Monoclinic Ag2SbPS4 from first principles

Ag2SbPS4 was built from Ag2BiAsS4 (C2/m; itself made from AgBiSe2 by substitution) by replacing As by P, then replacing Bi by Sb.

We optimised the atoms and lattice with plane-wave PBEsol in VASP, keeping the symmetry. For comparison we relaxed it with the machine-learned potential PET-OMAD-S.

Computing times, on virtual CPUs of a shared server
Method | k-points | One run
PBEsol (VASP) | 11×11×6 | 3.2 min on 4 CPUs
PET-OMAD-S | n/a | under 1 s on 1 CPU
One run is the wall time to compute the 8-atom cell from scratch, at fixed geometry with those k-points, plus any analysis of its bands, orbitals and charges, which differs between methods.

A machine-learned potential finds that this structure, once disturbed, distorts and gains at least 140 meV per atom. The density of states is a broadened average over interpolated bands, and can be 20% or more from the value at the Fermi level itself. The orbitals' densities at the program's own Fermi level add up to more than the PBEsol density of states. Two such values in three are over 10% too low, and some by half. The formation energy's elemental references include orthorhombic P and the S8 molecule.

The crystal is monoclinic (C2/m). Its primitive cell in extended XYZ format, in Å:
8
Lattice="6.1675 -1.8746 0.0124 6.1675 1.8746 0.0124 -1.1843 0 6.414" pbc="T T T"
S 3.848 0 4.169
S 7.302 0 2.27
S 10.79 0 0.695
S 0.361 0 5.744
P 6.168 0 0.012
Ag 8.2 0 4.831
Ag 2.95 0 1.607
Sb -0.592 0 3.207

Formation energy (eV/atom): PBEsol gives −0.071, PET-OMAD-S gives −0.080
Volume per atom (Å³): PBEsol gives 18.55, PET-OMAD-S gives 18.48
Bulk modulus (GPa): PET-OMAD-S gives 82
Density of states at E_F (states/eV per atom): PBEsol gives 0.10

It has no band gap in PBEsol.

At 0 K, PET-OMAD-S finds it unstable, with imaginary vibration at the zone centre (down to 214i cm⁻¹).